Relaxed structures: TaNbC2

Biaxial strain was applied to TaNbC2 in the (0001) plane. Positive strain is tensile. Indices refer to the conventional cell of the ordered crystal (R-3m). On the cubic axes of the simpler crystal in which Nb and Ta aren't told apart, (0001) is of the type {111}. The atoms and the rest of the lattice relaxed, so that the only stress is the imposed one.

TaNbC2 (R-3m), +1.2% biaxial strain in the (0001) plane, relaxed in PBE (VASP):
{"group": "R-3m", "cell": {"a": 3.206, "c": 15.404}, "sites": [["C", "6c", 0, 0, 0.2489], ["Nb", "3a", 0, 0, 0], ["Ta", "3b", 0, 0, 0.5]]}

TaNbC2 (R-3m), +2.4% biaxial strain in the (0001) plane, relaxed in PBE (VASP):
{"group": "R-3m", "cell": {"a": 3.244, "c": 15.275}, "sites": [["C", "6c", 0, 0, 0.2488], ["Nb", "3a", 0, 0, 0], ["Ta", "3b", 0, 0, 0.5]]}

TaNbC2 (R-3m), +3.6% biaxial strain in the (0001) plane, relaxed in PBE (VASP):
{"group": "R-3m", "cell": {"a": 3.282, "c": 15.147}, "sites": [["C", "6c", 0, 0, 0.2488], ["Nb", "3a", 0, 0, 0], ["Ta", "3b", 0, 0, 0.5]]}

TaNbC2 (R-3m), +3.6% biaxial strain in the (0001) plane, other dimensions held, relaxed in PBE (VASP):
{"group": "R-3m", "cell": {"a": 3.282, "c": 15.535}, "sites": [["C", "6c", 0, 0, 0.2486], ["Nb", "3a", 0, 0, 0], ["Ta", "3b", 0, 0, 0.5]]}
